Relaxed structures: Fe3ZnC

In Fe3ZnC, one Zn atom in 8 was replaced by Ga or Au. All runs used one cell of 40 atoms, in which the atoms and the lattice relaxed.

Fe3ZnC (Pm-3m), spin-polarized, relaxed in r2SCAN+rVV10:
{"group": "Pm-3m", "cell": {"a": 3.805}, "sites": [["C", "1b", 0.5, 0.5, 0.5], ["Fe", "3c", 0, 0.5, 0.5], ["Zn", "1a", 0, 0, 0]]}

Ga substituting for Zn in Fe3ZnC (Pm-3m), 1 in 8, spin-polarized, relaxed in r2SCAN:
{"group": "Pm-3m", "cell": {"a": 7.634}, "sites": [["C", "8g", 0.2503, 0.2503, 0.2503], ["Fe", "12i", 0, 0.2484, 0.2484], ["Fe", "12j", 0.2493, 0.2493, 0.5], ["Ga", "1a", 0, 0, 0], ["Zn", "1b", 0.5, 0.5, 0.5], ["Zn", "3c", 0, 0.5, 0.5], ["Zn", "3d", 0, 0, 0.5]]}

Ga substituting for Zn in Fe3ZnC (Pm-3m), 1 in 8, spin-polarized, relaxed in PBEsol:
{"group": "Pm-3m", "cell": {"a": 7.436}, "sites": [["C", "8g", 0.2504, 0.2504, 0.2504], ["Fe", "12i", 0, 0.2489, 0.2489], ["Fe", "12j", 0.2495, 0.2495, 0.5], ["Ga", "1a", 0, 0, 0], ["Zn", "1b", 0.5, 0.5, 0.5], ["Zn", "3c", 0, 0.5, 0.5], ["Zn", "3d", 0, 0, 0.5]]}

Ga substituting for Zn in Fe3ZnC (Pm-3m), 1 in 8, spin-polarized, relaxed in r2SCAN+rVV10:
{"group": "Pm-3m", "cell": {"a": 7.608}, "sites": [["C", "8g", 0.2503, 0.2503, 0.2503], ["Fe", "12i", 0, 0.2484, 0.2484], ["Fe", "12j", 0.2492, 0.2492, 0.5], ["Ga", "1a", 0, 0, 0], ["Zn", "1b", 0.5, 0.5, 0.5], ["Zn", "3c", 0, 0.5, 0.5], ["Zn", "3d", 0, 0, 0.5]]}

Ga substituting for Zn in Fe3ZnC (Pm-3m), 1 in 8, spin-polarized, relaxed in HSE06 (doubtful: the cells may differ in a second way, such as a distortion that only some of them made, so their differences needn't come from the stated change):
{"group": "Pm-3m", "cell": {"a": 7.816}, "sites": [["C", "8g", 0.2463, 0.2463, 0.2463], ["Fe", "12i", 0, 0.2505, 0.2505], ["Fe", "12j", 0.2481, 0.2481, 0.5], ["Ga", "1a", 0, 0, 0], ["Zn", "1b", 0.5, 0.5, 0.5], ["Zn", "3c", 0, 0.5, 0.5], ["Zn", "3d", 0, 0, 0.5]]}

Au substituting for Zn in Fe3ZnC (Pm-3m), 1 in 8, spin-polarized, relaxed in r2SCAN:
{"group": "Pm-3m", "cell": {"a": 7.654}, "sites": [["Au", "1a", 0, 0, 0], ["C", "8g", 0.2516, 0.2516, 0.2516], ["Fe", "12i", 0, 0.2539, 0.2539], ["Fe", "12j", 0.2505, 0.2505, 0.5], ["Zn", "1b", 0.5, 0.5, 0.5], ["Zn", "3c", 0, 0.5, 0.5], ["Zn", "3d", 0, 0, 0.5]]}

Au substituting for Zn in Fe3ZnC (Pm-3m), 1 in 8, spin-polarized, relaxed in PBEsol:
{"group": "Pm-3m", "cell": {"a": 7.46}, "sites": [["Au", "1a", 0, 0, 0], ["C", "8g", 0.2506, 0.2506, 0.2506], ["Fe", "12i", 0, 0.2534, 0.2534], ["Fe", "12j", 0.251, 0.251, 0.5], ["Zn", "1b", 0.5, 0.5, 0.5], ["Zn", "3c", 0, 0.5, 0.5], ["Zn", "3d", 0, 0, 0.5]]}

Au substituting for Zn in Fe3ZnC (Pm-3m), 1 in 8, spin-polarized, relaxed in r2SCAN+rVV10:
{"group": "Pm-3m", "cell": {"a": 7.626}, "sites": [["Au", "1a", 0, 0, 0], ["C", "8g", 0.2515, 0.2515, 0.2515], ["Fe", "12i", 0, 0.2539, 0.2539], ["Fe", "12j", 0.2507, 0.2507, 0.5], ["Zn", "1b", 0.5, 0.5, 0.5], ["Zn", "3c", 0, 0.5, 0.5], ["Zn", "3d", 0, 0, 0.5]]}

Au substituting for Zn in Fe3ZnC (Pm-3m), 1 in 8, spin-polarized, relaxed in HSE06 (doubtful: the cells may differ in a second way, such as a distortion that only some of them made, so their differences needn't come from the stated change):
{"group": "Pm-3m", "cell": {"a": 7.805}, "sites": [["Au", "1a", 0, 0, 0], ["C", "8g", 0.2542, 0.2542, 0.2542], ["Fe", "12i", 0, 0.2554, 0.2554], ["Fe", "12j", 0.2489, 0.2489, 0.5], ["Zn", "1b", 0.5, 0.5, 0.5], ["Zn", "3c", 0, 0.5, 0.5], ["Zn", "3d", 0, 0, 0.5]]}
